Relaxed structures: CaSrHf2O6

In CaSrHf2O6, every Hf atom was replaced by Ti, Zr or Sn. Each began in the structure of CaSrHf2O6, and the atoms and the lattice relaxed within its symmetry.

CaSrTi2O6 (P4/mmm), unstable to distortion according to a learned potential, relaxed in PBEsol (VASP):
{"group": "P4/mmm", "cell": {"a": 3.871, "c": 7.738}, "sites": [["Ca", "1d", 0.5, 0.5, 0.5], ["O", "1a", 0, 0, 0], ["O", "1b", 0, 0, 0.5], ["O", "4i", 0, 0.5, 0.2553], ["Sr", "1c", 0.5, 0.5, 0], ["Ti", "2g", 0, 0, 0.2531]]}

CaSrZr2O6 (P4/mmm), unstable to distortion according to a learned potential, relaxed in PBEsol (VASP):
{"group": "P4/mmm", "cell": {"a": 4.117, "c": 8.233}, "sites": [["Ca", "1d", 0.5, 0.5, 0.5], ["O", "1a", 0, 0, 0], ["O", "1b", 0, 0, 0.5], ["O", "4i", 0, 0.5, 0.2538], ["Sr", "1c", 0.5, 0.5, 0], ["Zr", "2g", 0, 0, 0.252]]}

CaSrSn2O6 (P4/mmm), unstable to distortion according to a learned potential, relaxed in PBEsol (VASP):
{"group": "P4/mmm", "cell": {"a": 4.044, "c": 8.086}, "sites": [["Ca", "1d", 0.5, 0.5, 0.5], ["O", "1a", 0, 0, 0], ["O", "1b", 0, 0, 0.5], ["O", "4i", 0, 0.5, 0.2542], ["Sn", "2g", 0, 0, 0.2518], ["Sr", "1c", 0.5, 0.5, 0]]}

CaSrTi2O6 (P4/mmm), held on the lattice of CaSrHf2O6, relaxed in PBEsol (VASP):
{"group": "P4/mmm", "cell": {"a": 4.079, "c": 8.157}, "sites": [["Ca", "1d", 0.5, 0.5, 0.5], ["O", "1a", 0, 0, 0], ["O", "1b", 0, 0, 0.5], ["O", "4i", 0, 0.5, 0.2558], ["Sr", "1c", 0.5, 0.5, 0], ["Ti", "2g", 0, 0, 0.2545]]}
